Trigonal CuPtAl12 from first principles

This crystal was modelled from NiAl6 (R-3; itself made from Al by substitution) by replacing 50% of the Ni by Cu in an ordered pattern, then replacing Ni by Pt.

VASP relaxed the cell in r2SCAN, with PBE PAW potentials (Al, Cu, Pt), a 500 eV cutoff, Gaussian smearing of 0.1 eV. That geometry also served for the hybrid HSE06 (VASP). A copy was also relaxed with the machine-learned potential MACE-MPA-0.

Computing times, on virtual CPUs of a shared Intel Xeon server
Method | k-points | One run
r2SCAN (VASP) | 6×6×6 | not given
r2SCAN (GPAW) | 6×6×6 | 4.9 min on 8 CPUs
TM (VASP) | 6×6×6 | not given
HSE06 (VASP) | 6×6×6 | not given
MACE-MPA-0 | n/a | under 1 s on 1 CPU
One run is the wall time to compute the 14-atom cell from scratch, at fixed geometry with those k-points, plus any analysis of its bands, orbitals and charges, which differs between methods. HSE06 (VASP) takes its exact exchange from every second k-point along each axis.

HSE06 tends to make a metal's bands too wide and its moments too large, so a GGA is often nearer to measurement. The density of states is a broadened average over interpolated bands, and can be 20% or more from the value at the Fermi level itself.

Formation energy (eV/atom): r2SCAN gives −0.161, MACE-MPA-0 gives −0.126
Volume per atom (Å³): r2SCAN gives 15.26, MACE-MPA-0 gives 15.74
Bulk modulus (GPa): MACE-MPA-0 gives 95
Density of states within 0.4 eV of E_F (states/eV per atom): r2SCAN gives 0.35, HSE06 gives 0.30

It has no band gap in r2SCAN. It has none in HSE06 either.

At 0 K, MACE-MPA-0 finds no imaginary vibration at the zone centre.

Trigonal, R-3 (No. 148, hexagonal axes), with a = 7.363 Å, c = 13.653 Å
Al 18f (0.1502, 0.4256, 0.0013), 18f (0.1876, 0.2386, 0.1674)
Cu 3a (0, 0, 0)
Pt 3b (0, 0, 1/2)